Relaxed structures: TiWO5

In TiWO5, every Ti atom was replaced by V or Sn. Each began in the structure of TiWO5, and the atoms and the lattice relaxed within its symmetry.

VWO5 (I4mm), unstable to distortion according to a learned potential, relaxed in PBE:
{"group": "I4mm", "cell": {"a": 5.116, "c": 8.985}, "sites": [["O", "2a", 0, 0, 0.0023], ["O", "8c", 0.2481, 0.2481, 0.2487], ["V", "2a", 0, 0, 0.2031], ["W", "2a", 0, 0, 0.7996]]}

SnWO5 (I4mm), held on the lattice of TiWO5, relaxed in PBE:
{"group": "I4mm", "cell": {"a": 5.163, "c": 9.282}, "sites": [["O", "2a", 0, 0, 0.9929], ["O", "8c", 0.2418, 0.2418, 0.7505], ["Sn", "2a", 0, 0, 0.2041], ["W", "2a", 0, 0, 0.8011]]}
